Relaxed structures: Hf4Se7Te

One point defect at a time was put into Hf4Se7Te: Se vacancy (site 7 of 7); Hf vacancy (site 3 of 4); Te interstitial. The perfect cell has 36 atoms. Its lattice was held, and the atoms relaxed.

A neutral Se vacancy (site 7 of 7) in Hf4Se7Te (P3m1), 36-atom cell, relaxed in r2SCAN+D3(BJ):
{"group": "P31m", "cell": {"a": 6.538, "c": 25.166}, "sites": [["Hf", "3c", 0, 0.613, 0.7406], ["Hf", "3c", 0, 0.6663, 0.4987], ["Hf", "3c", 0, 0.6664, 0.0091], ["Hf", "3c", 0, 0.6667, 0.2529], ["Se", "1a", 0, 0, 0.0687], ["Se", "1a", 0, 0, 0.3143], ["Se", "1a", 0, 0, 0.5601], ["Se", "2b", "1/3", "2/3", 0.0687], ["Se", "2b", "1/3", "2/3", 0.3143], ["Se", "2b", "1/3", "2/3", 0.5607], ["Se", "2b", "1/3", "2/3", 0.8081], ["Se", "3c", 0, 0.2996, 0.6838], ["Se", "3c", 0, 0.3333, 0.4374], ["Se", "3c", 0, 0.3333, 0.1913], ["Te", "3c", 0, 0.3326, 0.9349]]}

A neutral Se vacancy (site 7 of 7) in Hf4Se7Te (P3m1), 36-atom cell, relaxed in rVV10:
{"group": "P31m", "cell": {"a": 6.611, "c": 25.144}, "sites": [["Hf", "3c", 0, 0.6133, 0.7409], ["Hf", "3c", 0, 0.6661, 0.4986], ["Hf", "3c", 0, 0.6663, 0.0092], ["Hf", "3c", 0, 0.6667, 0.253], ["Se", "1a", 0, 0, 0.0699], ["Se", "1a", 0, 0, 0.3157], ["Se", "1a", 0, 0, 0.5612], ["Se", "2b", "1/3", "2/3", 0.0699], ["Se", "2b", "1/3", "2/3", 0.3157], ["Se", "2b", "1/3", "2/3", 0.5619], ["Se", "2b", "1/3", "2/3", 0.8097], ["Se", "3c", 0, 0.3004, 0.6826], ["Se", "3c", 0, 0.3332, 0.436], ["Se", "3c", 0, 0.3333, 0.1901], ["Te", "3c", 0, 0.3322, 0.9334]]}

A neutral Hf vacancy (site 3 of 4) in Hf4Se7Te (P3m1), 36-atom cell, relaxed in r2SCAN+D3(BJ):
{"group": "P31m", "cell": {"a": 6.538, "c": 25.166}, "sites": [["Hf", "1a", 0, 0, 0.0091], ["Hf", "1a", 0, 0, 0.2577], ["Hf", "1a", 0, 0, 0.7395], ["Hf", "2b", "1/3", "2/3", 0.0091], ["Hf", "2b", "1/3", "2/3", 0.2574], ["Hf", "2b", "1/3", "2/3", 0.4987], ["Hf", "2b", "1/3", "2/3", 0.7398], ["Se", "3c", 0, 0.3263, 0.556], ["Se", "3c", 0, 0.333, 0.8017], ["Se", "3c", 0, 0.3333, 0.0687], ["Se", "3c", 0, 0.3338, 0.3188], ["Se", "3c", 0, 0.6662, 0.6784], ["Se", "3c", 0, 0.667, 0.1956], ["Se", "3c", 0, 0.6737, 0.4414], ["Te", "3c", 0, 0.6667, 0.9345]]}

A neutral Hf vacancy (site 3 of 4) in Hf4Se7Te (P3m1), 36-atom cell, relaxed in rVV10:
{"group": "P31m", "cell": {"a": 6.611, "c": 25.144}, "sites": [["Hf", "1a", 0, 0, 0.0092], ["Hf", "1a", 0, 0, 0.2571], ["Hf", "1a", 0, 0, 0.74], ["Hf", "2b", "1/3", "2/3", 0.0092], ["Hf", "2b", "1/3", "2/3", 0.2567], ["Hf", "2b", "1/3", "2/3", 0.4987], ["Hf", "2b", "1/3", "2/3", 0.7404], ["Se", "3c", 0, 0.3268, 0.5577], ["Se", "3c", 0, 0.3329, 0.8036], ["Se", "3c", 0, 0.3333, 0.0701], ["Se", "3c", 0, 0.334, 0.3195], ["Se", "3c", 0, 0.666, 0.6777], ["Se", "3c", 0, 0.6671, 0.1936], ["Se", "3c", 0, 0.6731, 0.4397], ["Te", "3c", 0, 0.6667, 0.9331]]}

A neutral Te interstitial in Hf4Se7Te (P3m1), 36-atom cell, relaxed in r2SCAN+D3(BJ):
37
Lattice="0 6.5379 0 -5.662 -3.269 0 0 0 25.1665" pbc="T T T"
Hf -5.24 -1.333 0.642
Hf -3.393 1.925 0.685
Hf -1.476 5.245 0.685
Se -3.361 4.12 2.139
Se -5.271 0.831 2.156
Se -1.468 0.881 2.156
Se -3.626 -0.086 4.985
Se -5.513 3.183 4.985
Se -1.739 3.184 4.986
Hf -5.522 -1.171 6.52
Hf -3.634 2.098 6.52
Hf -1.747 5.368 6.52
Se -5.529 1.013 8.048
Se -1.755 1.013 8.048
Se -3.642 4.282 8.048
Se -3.891 0.065 10.883
Se -0.114 0.068 10.883
Se -2 3.334 10.884
Hf -2.009 -1.019 12.415
Hf -3.896 2.25 12.415
Hf -0.12 2.249 12.419
Se -3.898 -2.108 13.948
Se -2.02 1.165 13.945
Se -0.131 4.437 13.945
Se -4.299 0.106 16.786
Se -0.354 0.401 16.786
Se -2.205 3.452 16.882
Hf -2.19 -0.772 18.137
Hf -4.201 2.283 18.137
Hf -0.402 2.411 18.706
Se -3.863 -2.128 19.766
Se -2.526 1.187 19.846
Se -0.403 4.863 19.846
Te -5.463 -1.204 21.509
Te -3.326 -0.22 23.986
Te -5.247 2.991 23.986
Te -1.502 3.047 23.965

A neutral Te interstitial in Hf4Se7Te (P3m1), 36-atom cell, relaxed in rVV10:
37
Lattice="0 6.611 0 -5.7253 -3.3055 0 0 0 25.1439" pbc="T T T"
Hf -5.339 -1.325 0.637
Hf -3.475 1.967 0.692
Hf -1.532 5.332 0.692
Se -5.371 0.859 2.185
Se -1.521 0.917 2.185
Se -3.44 4.19 2.164
Se -3.674 -0.083 4.952
Se -5.582 3.223 4.952
Se -1.766 3.224 4.953
Hf -5.591 -1.179 6.515
Hf -3.683 2.126 6.515
Hf -1.774 5.432 6.515
Se -5.599 1.029 8.07
Se -1.782 1.029 8.07
Se -3.691 4.335 8.07
Se -3.926 0.061 10.845
Se -0.107 0.064 10.845
Se -2.015 3.367 10.846
Hf -2.024 -1.035 12.405
Hf -3.933 2.271 12.405
Hf -0.114 2.27 12.405
Se -3.934 -2.136 13.964
Se -2.036 1.175 13.962
Se -0.127 4.482 13.962
Se -4.301 0.086 16.737
Se -0.316 0.376 16.737
Se -2.194 3.471 16.833
Hf -2.169 -0.803 18.122
Hf -4.206 2.28 18.122
Hf -0.364 2.414 18.663
Se -3.848 -2.186 19.783
Se -2.521 1.171 19.865
Se -0.366 4.904 19.865
Te -5.536 -1.211 21.498
Te -3.394 -0.191 23.93
Te -5.348 3.036 23.93
Te -1.574 3.113 23.915
